Relaxed structures: InGaAlAs3

The amount of Zn in InGaAlAs3 was varied, by putting it in place of one Al atom in cells of 54 and 24 atoms. In each cell the atoms and the lattice relaxed.

Zn substituting for Al in InGaAlAs3 (P3m1), 11.1% Zn, relaxed in PBE (GPAW):
{"group": "R3m", "cell": {"a": 12.459, "c": 30.735}, "sites": [["Al", "3a", 0, 0, 0.2204], ["Al", "3a", 0, 0, 0.5543], ["Al", "18c", 0.0003, 0.3358, 0.5543], ["As", "3a", 0, 0, 0.1394], ["As", "3a", 0, 0, 0.4734], ["As", "3a", 0, 0, 0.807], ["As", "9b", 0.1102, 0.5551, 0.2452], ["As", "9b", 0.1108, 0.2216, 0.9119], ["As", "9b", 0.1111, 0.2222, 0.2452], ["As", "9b", 0.2211, 0.1106, 0.0323], ["As", "9b", 0.222, 0.444, 0.3653], ["As", "9b", 0.2221, 0.111, 0.3663], ["As", "18c", 0.0009, 0.334, 0.473], ["Ga", "9b", 0.219, 0.1095, 0.7798], ["Ga", "9b", 0.222, 0.444, 0.7801], ["Ga", "9b", 0.2221, 0.4441, 0.114], ["In", "9b", 0.1098, 0.5549, 0.6644], ["In", "9b", 0.1103, 0.5552, 0.3318], ["In", "9b", 0.1107, 0.2214, 0.3318], ["Zn", "3a", 0, 0, 0.8876]]}

Zn substituting for Al in InGaAlAs3 (P3m1), 25% Zn, relaxed in PBE (GPAW):
{"group": "P3m1", "cell": {"a": 8.297, "c": 10.25}, "sites": [["Al", "3d", 0.0044, 0.5022, 0.669], ["As", "1a", 0, 0, 0.9127], ["As", "1b", "1/3", "2/3", 0.2325], ["As", "1c", "2/3", "1/3", 0.5991], ["As", "3d", 0.1657, 0.3315, 0.5977], ["As", "3d", 0.3334, 0.1667, 0.2368], ["As", "3d", 0.5006, 0.0012, 0.9134], ["Ga", "1b", "1/3", "2/3", 0.9896], ["Ga", "3d", 0.3299, 0.165, 0.9934], ["In", "1c", "2/3", "1/3", 0.3406], ["In", "3d", 0.1677, 0.3355, 0.3411], ["Zn", "1a", 0, 0, 0.6711]]}
